Trigonal Al3B2P3N2 from first principles

This crystal was derived from Al3B2P3As2 (R3m; itself made from AlP by substitution) by replacing As by N.

The geometry is from r2SCAN (our DFT code, 500 eV cutoff) under symmetry constraints. Values from PBEsol (our DFT code) and the machine-learned potential MACE-MPA-0 follow a separate relaxation.

Computing times, on virtual CPUs of a shared AMD EPYC server
Method | k-points | One run
r2SCAN (our DFT code) | 11×11×11 | 2.4 min on 1 CPU
r2SCAN (VASP) | 11×11×11 | not given
PBEsol (our DFT code) | 11×11×11 | 87 s on 1 CPU
rMS-RPBEl (VASP) | 11×11×11 | not given
r2SCAN+SOC (our DFT code) | 11×11×11 | 3.3 min on 2 CPUs
HSE06 (our DFT code) | 10×10×10 | 90 s on 12 CPUs
MACE-MPA-0 | n/a | under 1 s on 1 CPU
One run is the wall time to compute the 10-atom cell from scratch, at fixed geometry with those k-points, plus any analysis of its bands, orbitals and charges, which differs between methods.

A machine-learned potential finds that this structure, once disturbed, distorts and gains at least 207 meV per atom. The formation energy's elemental references include orthorhombic P. The density of states is a broadened average over interpolated bands, and can be 20% or more from the value at the Fermi level itself.

The crystal is trigonal (R3m). Its primitive cell in POSCAR format:
Al3B2P3N2
1.0
-1.665 -2.8838 0
3.3299 0 0
-1.665 0.9613 14.0057
B Al P N
2 3 3 2
Direct
0.3995 0.799 0.1985
0.7956 0.5911 0.3867
0.0152 0.0305 0.0457
0.1843 0.3685 0.5528
0.5997 0.1994 0.7991
0.7497 0.4993 0.249
0.5447 0.0895 0.6342
0.9597 0.9194 0.879
0.3617 0.7235 0.0852
0.1399 0.2798 0.4197

Property | Method and value
Formation energy (eV/atom) | r2SCAN gives −0.267, PBEsol gives −0.211, MACE-MPA-0 gives −0.264
Volume per atom (Å³) | r2SCAN gives 13.45, PBEsol gives 13.15, MACE-MPA-0 gives 12.93
Density of states at E_F (states/eV per atom) | r2SCAN gives 0.09, PBEsol gives 0.18

It has no band gap in r2SCAN. It has none in HSE06 either.

At 0 K, MACE-MPA-0 finds it unstable, with imaginary vibration at the zone centre (down to 288i cm⁻¹).